Relaxed structures: ScAgV2O7

In ScAgV2O7, one V atom in 6 was replaced by Nb, Mo or W. All runs used one cell of 33 atoms, in which the atoms and the lattice relaxed.

Nb substituting for V in ScAgV2O7 (C2), 1 in 6, relaxed in HSE06:
33
Lattice="-6.1944 0.0214 -4.8179 -4.8418 4.3257 4.862 4.8228 4.3197 -4.8755" pbc="T T T"
O -3.162 2.46 -6.251
O 0.41 3.771 -6.121
O -4.313 5.563 -5.747
Ag -2.473 4.309 -4.961
Sc 1.209 5.263 -4.893
Ag -6.192 0.053 -4.792
Sc -6.195 5.305 -4.78
O -0.655 5.422 -4.01
O -4.435 1.263 -3.875
O 2.105 3.807 -3.665
O -5.37 3.819 -3.557
O -1.957 2.487 -3.431
O -5.618 6.78 -3.375
V 2.2 2.333 -2.89
V -5.181 2.346 -2.807
Nb -1.469 6.579 -2.846
O 0.556 1.79 -2.495
O -6.799 1.744 -2.368
O -3.18 5.891 -2.394
V -1.044 2.407 -2.031
V -4.742 6.616 -1.959
V -8.42 2.341 -1.941
O -4.292 2.459 -1.387
O -0.868 3.91 -1.309
O -0.551 6.798 -1.288
O -8.262 3.821 -1.199
O -1.752 1.323 -0.945
O -5.531 5.592 -0.876
Ag -3.721 4.309 0.037
Sc -7.409 5.303 0.038
O -1.906 5.526 0.955
O -6.543 3.843 1.202
O -3.121 2.43 1.45

Nb substituting for V in ScAgV2O7 (C2), 1 in 6, relaxed in PBEsol:
33
Lattice="-6.1321 -0.0061 -4.8075 -4.8406 4.2243 4.9362 4.8302 4.1853 -4.9124" pbc="T T T"
V -3.55 6.401 -6.806
O -3.048 2.38 -6.231
O 0.539 3.617 -6.13
O -4.29 5.296 -5.727
Ag -2.448 4.225 -4.939
Sc 1.275 5.123 -4.929
Ag -6.187 0.082 -4.73
Sc -6.158 5.181 -4.732
O -0.571 5.148 -4.038
O -4.381 1.109 -3.865
O 2.275 3.765 -3.701
O -5.359 3.669 -3.588
O -1.982 2.426 -3.462
O -5.603 6.603 -3.302
V 2.254 2.285 -2.9
V -5.143 2.209 -2.796
Nb -1.401 6.241 -2.786
O 0.57 1.866 -2.514
O -3.158 5.6 -2.394
O -6.757 1.608 -2.321
V -1.041 2.456 -2.064
V -4.678 6.367 -1.902
O -4.236 2.408 -1.378
O -0.948 4.039 -1.434
O -0.508 6.71 -1.24
O -8.218 3.698 -1.138
O -1.68 1.391 -0.901
O -5.478 5.346 -0.783
Sc -7.361 5.104 0.121
Ag -3.752 4.202 0.153
O -1.916 5.316 1.01
O -6.534 3.625 1.269
O -3.163 2.403 1.483

Nb substituting for V in ScAgV2O7 (C2), 1 in 6, relaxed in r2SCAN:
33
Lattice="-6.1806 0.0071 -4.8402 -4.8252 4.2669 4.8896 4.8168 4.26 -4.8917" pbc="T T T"
V -3.601 6.543 -6.846
O -3.136 2.433 -6.253
O 0.446 3.706 -6.142
O -4.32 5.418 -5.783
Ag -2.48 4.274 -4.962
Sc 1.236 5.187 -4.919
Ag -6.204 0.078 -4.784
Sc -6.186 5.229 -4.79
O -0.614 5.267 -4.015
O -4.417 1.177 -3.866
O 2.202 3.792 -3.692
O -5.347 3.758 -3.59
O -1.988 2.47 -3.47
O -5.619 6.705 -3.386
V 2.225 2.312 -2.891
V -5.16 2.287 -2.805
Nb -1.434 6.425 -2.832
O 0.554 1.811 -2.527
O -6.785 1.68 -2.364
O -3.171 5.738 -2.421
V -1.055 2.42 -2.066
V -4.721 6.493 -1.971
O -4.265 2.443 -1.376
O -0.922 3.955 -1.359
O -0.535 6.752 -1.266
O -8.278 3.766 -1.187
O -1.723 1.32 -0.952
O -5.515 5.458 -0.876
Sc -7.388 5.2 0.049
Ag -3.727 4.269 0.071
O -1.893 5.399 0.991
O -6.509 3.745 1.205
O -3.138 2.423 1.449

Mo substituting for V in ScAgV2O7 (C2), 1 in 6, spin-polarized, relaxed in HSE06:
33
Lattice="-6.1484 0.04 -4.847 -4.7772 4.3212 4.8397 4.7652 4.3699 -4.8941" pbc="T T T"
Ag -1.437 4.421 -9.617
O -3.137 2.517 -6.29
O 0.36 3.847 -6.168
O -4.291 5.636 -5.818
Ag -2.5 4.345 -4.938
Sc 1.129 5.304 -4.903
Sc -6.126 5.306 -4.816
O -0.734 5.493 -4.041
O -4.382 1.286 -3.907
O 2.018 3.824 -3.672
O -5.262 3.86 -3.591
O -5.549 6.821 -3.462
O -1.936 2.482 -3.43
V 2.163 2.354 -2.892
Mo -1.382 6.753 -2.878
V -5.121 2.373 -2.847
O -6.76 1.789 -2.471
O 0.551 1.753 -2.475
O -3.077 6.031 -2.482
V -8.367 2.378 -1.995
V -1.047 2.37 -2.016
V -4.664 6.682 -2.04
O -4.271 2.459 -1.403
O -0.854 3.848 -1.257
O -8.191 3.855 -1.254
O -0.585 6.805 -1.294
O -5.426 5.63 -0.955
O -1.764 1.266 -0.95
Ag -3.622 4.332 -0.072
Sc -7.303 5.351 -0.049
O -1.872 5.545 0.932
O -6.402 3.868 1.078
O -3.167 2.449 1.455

Mo substituting for V in ScAgV2O7 (C2), 1 in 6, spin-polarized, relaxed in PBEsol:
33
Lattice="-6.1149 -0.0417 -4.8099 -4.8159 4.2132 4.9563 4.8272 4.1575 -4.8962" pbc="T T T"
V -3.52 6.317 -6.788
O -3.012 2.305 -6.217
O 0.518 3.609 -6.095
O -4.29 5.242 -5.705
Ag -2.448 4.15 -4.942
Sc 1.309 5.098 -4.922
Ag -6.201 0.068 -4.687
Sc -6.144 5.113 -4.697
O -0.591 5.124 -4.04
O -4.326 1.044 -3.854
O 2.291 3.747 -3.685
O -5.354 3.584 -3.622
O -1.941 2.376 -3.471
O -5.587 6.549 -3.305
V 2.268 2.263 -2.88
V -5.118 2.135 -2.804
Mo -1.34 6.108 -2.716
O 0.582 1.884 -2.47
O -3.104 5.634 -2.393
O -6.736 1.526 -2.33
V -1.031 2.487 -2.06
V -4.651 6.358 -1.89
O -0.936 4.13 -1.522
O -4.22 2.377 -1.391
O -0.568 6.718 -1.21
O -8.15 3.631 -1.127
O -1.655 1.462 -0.848
O -5.43 5.277 -0.776
Sc -7.268 5.008 0.145
Ag -3.811 4.182 0.26
O -1.905 5.272 1.037
O -6.462 3.504 1.314
O -3.186 2.392 1.506

Mo substituting for V in ScAgV2O7 (C2), 1 in 6, spin-polarized, relaxed in r2SCAN:
33
Lattice="-6.1535 -0.0322 -4.8565 -4.7915 4.2494 4.926 4.804 4.2156 -4.8841" pbc="T T T"
V -3.584 6.438 -6.846
O -3.095 2.343 -6.251
O 0.464 3.662 -6.125
O -4.323 5.338 -5.777
Ag -2.477 4.184 -4.989
Sc 1.258 5.136 -4.923
Ag -6.179 0.072 -4.787
Sc -6.163 5.165 -4.752
O -0.643 5.196 -4.056
O -4.355 1.102 -3.858
O 2.228 3.766 -3.671
O -5.33 3.663 -3.636
O -1.953 2.407 -3.473
O -5.583 6.63 -3.378
V 2.239 2.284 -2.868
V -5.133 2.205 -2.821
Mo -1.345 6.248 -2.761
O 0.56 1.831 -2.481
O -6.769 1.6 -2.401
O -3.103 5.717 -2.421
V -1.041 2.475 -2.066
V -4.663 6.446 -1.959
O -0.915 4.077 -1.473
O -4.257 2.403 -1.391
O -8.213 3.693 -1.183
O -0.611 6.76 -1.202
O -1.69 1.436 -0.886
O -5.456 5.367 -0.862
Sc -7.277 5.071 0.09
Ag -3.774 4.237 0.166
O -1.884 5.335 1.042
O -6.431 3.597 1.248
O -3.2 2.404 1.492

W substituting for V in ScAgV2O7 (C2), 1 in 6, spin-polarized, relaxed in HSE06:
33
Lattice="-6.2382 -0.0691 -4.8477 -4.8406 4.2857 4.9264 4.8633 4.2037 -4.8342" pbc="T T T"
V -3.584 6.397 -6.764
O -3.185 2.256 -6.232
O 0.484 3.565 -6.054
O -4.372 5.348 -5.695
Ag -2.556 4.143 -4.923
Sc 1.386 5.152 -4.892
Sc -6.255 5.13 -4.72
O -0.559 5.264 -3.914
O -4.439 1.063 -3.816
O -1.979 2.347 -3.567
O -5.483 3.593 -3.609
O 2.243 3.78 -3.608
O -5.582 6.607 -3.291
V 2.222 2.287 -2.856
V -5.23 2.159 -2.792
W -1.427 6.187 -2.671
O 0.578 1.874 -2.513
O -6.827 1.54 -2.299
O -3.146 5.624 -2.321
V -1.094 2.566 -2.119
V -4.729 6.415 -1.873
O -4.34 2.384 -1.399
O -0.959 4.22 -1.445
O -0.519 6.776 -1.262
O -8.256 3.655 -1.175
O -1.743 1.446 -0.902
O -5.531 5.362 -0.827
Ag -0.029 0.211 -0.038
Sc -7.439 5.129 0.098
Ag -3.764 4.24 0.2
O -1.891 5.442 1.023
O -6.648 3.483 1.313
O -3.082 2.412 1.482

W substituting for V in ScAgV2O7 (C2), 1 in 6, spin-polarized, relaxed in PBEsol:
33
Lattice="-6.1432 -0.0402 -4.8012 -4.8477 4.2105 4.9585 4.8549 4.1472 -4.8958" pbc="T T T"
V -3.525 6.303 -6.771
O -3.037 2.298 -6.207
O 0.521 3.574 -6.063
O -4.32 5.227 -5.695
Ag -2.49 4.16 -4.913
Sc 1.366 5.096 -4.924
Sc -6.169 5.089 -4.684
Ag -6.261 0.087 -4.633
O -0.54 5.133 -3.98
O -4.351 1.024 -3.818
O 2.362 3.759 -3.706
O -5.403 3.564 -3.611
O -1.957 2.383 -3.507
O -5.611 6.53 -3.28
V 2.287 2.269 -2.902
V -5.145 2.126 -2.77
W -1.398 6.081 -2.705
O 0.587 1.955 -2.519
O -3.136 5.57 -2.364
O -6.75 1.526 -2.251
V -1.041 2.496 -2.089
V -4.707 6.327 -1.849
O -0.993 4.155 -1.512
O -4.227 2.386 -1.367
O -0.525 6.7 -1.262
O -8.21 3.637 -1.115
O -1.656 1.424 -0.895
O -5.486 5.252 -0.75
Sc -7.371 5.04 0.135
Ag -3.751 4.197 0.194
O -1.907 5.275 1.009
O -6.574 3.459 1.334
O -3.128 2.393 1.478

W substituting for V in ScAgV2O7 (C2), 1 in 6, spin-polarized, relaxed in r2SCAN:
33
Lattice="-6.2162 -0.059 -4.8588 -4.8319 4.2297 4.9404 4.8518 4.1604 -4.8607" pbc="T T T"
V -3.586 6.322 -6.8
O -3.16 2.268 -6.228
O 0.468 3.55 -6.072
O -4.382 5.243 -5.745
Ag -2.519 4.153 -4.956
Sc 1.382 5.09 -4.91
Ag -6.248 0.132 -4.815
Sc -6.249 5.074 -4.745
O -0.54 5.18 -3.941
O -4.401 1.017 -3.799
O 2.312 3.755 -3.656
O -1.974 2.365 -3.593
O -5.443 3.567 -3.63
O -5.616 6.564 -3.325
V 2.243 2.261 -2.864
V -5.192 2.137 -2.78
W -1.416 6.1 -2.683
O 0.567 1.891 -2.543
O -3.162 5.555 -2.377
O -6.795 1.516 -2.276
V -1.097 2.514 -2.13
V -4.736 6.339 -1.904
O -1.001 4.197 -1.477
O -4.282 2.396 -1.384
O -0.525 6.728 -1.267
O -8.285 3.632 -1.159
O -1.7 1.421 -0.892
O -5.527 5.26 -0.849
Sc -7.418 5.056 0.097
Ag -3.758 4.214 0.176
O -1.891 5.311 1.03
O -6.617 3.451 1.312
O -3.089 2.401 1.468
